Magnetic moments of MgEuPb (Pnma)

The starting structure is Materials Project mp-1103008.

Method
VASP relaxed the atoms and the lattice in PBE+U, with PBE PAW potentials (Mg, Eu, Pb_d), a 520 eV cutoff, Gaussian smearing of 0.1 eV, U = 6 eV on Eu f and 5×3×2 k-points along the computed cell's own vectors. The spins are collinear and spin–orbit coupling is left out, so no moment has an orbital part. An atom's moment is the part within a sphere round it, so the atoms' moments needn't add up to the cell's. In a test, a search of spin orders like the one below ended with antiparallel spins for three in four known antiferromagnets, and with parallel ones for seven in eight ferromagnets.

Computing times, on virtual CPUs of a shared Intel Xeon server
Method | k-points | Work | Runs | Total CPU time
PBE+U (VASP) | 5×3×2 | 1 cell of 24 atoms, relaxed | 8 | 22 h
A total includes any relaxation, mostly from another method's geometry, and further runs for band edges, spin states, other properties or references, whose cells and meshes can differ.

The PBE+U formation energy is against the pure elements, each relaxed by the same method, and has no fitted corrections. In a test on known compounds, such values lay typically 0.05 eV per atom from measured enthalpies, and over 0.18 in one case of ten. It doesn't show whether the crystal is stable against other compounds.

Structure
The crystal is orthorhombic (Pnma). Its 24-atom cell in fractional coordinates:
a, b, c = 4.974, 8.193, 17.891 Å; α, β, γ = 90°, 90°, 90°
Mg 0.75 0.8496 0.5338
Mg 0.75 0.3496 0.7162
Mg 0.25 0.1504 0.9662
Mg 0.25 0.6504 0.7838
Mg 0.75 0.8496 0.0338
Mg 0.75 0.3496 0.2162
Mg 0.25 0.1504 0.4662
Mg 0.25 0.6504 0.2838
Eu 0.75 0.9888 0.8464
Eu 0.75 0.4888 0.9036
Eu 0.25 0.0112 0.6536
Eu 0.25 0.5112 0.5964
Eu 0.75 0.9888 0.3464
Eu 0.75 0.4888 0.4036
Eu 0.25 0.0112 0.1536
Eu 0.25 0.5112 0.0964
Pb 0.75 0.726 0.6965
Pb 0.75 0.226 0.5535
Pb 0.25 0.274 0.8035
Pb 0.25 0.774 0.9465
Pb 0.75 0.726 0.1965
Pb 0.75 0.226 0.0535
Pb 0.25 0.274 0.3035
Pb 0.25 0.774 0.4465

Spin moments in μB, in the same order of atoms:
PBE+U: 0.00 0.00 0.00 0.00 0.00 0.00 0.00 0.00 6.76 6.76 6.76 6.76 −6.76 −6.76 −6.76 −6.76 −0.03 −0.01 −0.03 −0.01 0.03 0.01 0.03 0.01

Results
Net spin moment of the 24-atom cell: PBE+U gives 0.00 μB
Formation energy: PBE+U gives −0.460 eV/atom
Volume: PBE+U gives 30.38 Å³ per atom

In PBE+U the state given has antiparallel spins that cancel, and no gap or one of under 0.1 eV. Its spins started with sizes of 7 μB on Eu. The cell was doubled to hold this order. The crystal was first relaxed from a start with parallel spins, and two other patterns of signs were then tried at that geometry. The lower lay 2 meV per atom of Eu below the first state, so it was relaxed in its turn and is the one given. The first had parallel spins, with a net moment of 56.40 μB for this cell. So small a difference leaves the true order open. The relaxation kept the symmetry of the atoms and their starting spins. Any distortions of under 0.02 Å were then averaged out.